Computed properties of In2Ga4Te3Se3 (Cm)

The starting structure is that of GaTe (C2/m), with 1/3 of the Ga replaced by In and 1/2 of the Te replaced by Se in one ordered arrangement.

Method
The geometry is from r2SCAN+D3(BJ) (VASP, 450 eV cutoff) under symmetry constraints. Single-point runs followed with the hybrid HSE06+D3(BJ) (VASP). Values from rev-vdW-DF2 (VASP) follow a separate relaxation.

Computing times, on virtual CPUs of a shared Intel Xeon server
Method | k-points | One run
r2SCAN+D3(BJ) (VASP) | 6×6×3 | not given
r2SCAN+D3(BJ) (GPAW) | 6×6×3 | 29 min on 8 CPUs
rev-vdW-DF2 (VASP) | 6×6×3 | not given
rMS-RPBEl (VASP) | 6×6×3 | not given
HSE06+D3(BJ) (VASP) | 4×4×2 | not given
One run is the wall time to compute the 12-atom cell from scratch, at fixed geometry with those k-points, plus any analysis of its bands, orbitals and charges, which differs between methods.

Spin-orbit coupling is left out of the properties listed below, though the crystal holds Te.

Properties
Method | Band gap (eV) | Formation energy (eV/atom) | Volume per atom (Å³) | Harmonic-mean electron mass (m_e)
r2SCAN+D3(BJ) | 1.19 | −0.510 | 29.17 | 0.205
HSE06+D3(BJ) | 1.54 | n/a | n/a | n/a
rev-vdW-DF2 | 0.59 | −0.393 | 29.30 | 0.135

In r2SCAN+D3(BJ) the gap is nearly direct; the valence edge is mainly Se p and Te p.

Stability
At 0 K, the machine-learned potential MACE-MPA-0+D3(BJ) finds no imaginary vibration in a supercell of 24 atoms.

Structure
data_In2Ga4Te3Se3
_symmetry_space_group_name_H-M 'Cm'
_symmetry_Int_Tables_number 8
_cell_length_a 17.443
_cell_length_b 4.004
_cell_length_c 10.391
_cell_angle_alpha 90
_cell_angle_beta 105.24
_cell_angle_gamma 90
loop_
_atom_site_label
_atom_site_fract_x
_atom_site_fract_y
_atom_site_fract_z
Ga1 0.8616 0 0.5683
Ga2 0.2463 0 0.3047
Ga3 0.5643 0 0.082
Ga4 0.4384 0 0.9117
Se1 0.8578 0 0.9462
Se2 0.156 0 0.6925
Se3 0.8353 0 0.3252
In1 0.1364 0 0.4317
In2 0.757 0 0.7052
Te1 0.1596 0 0.0532
Te2 0.5268 0 0.3164
Te3 0.4605 0 0.6629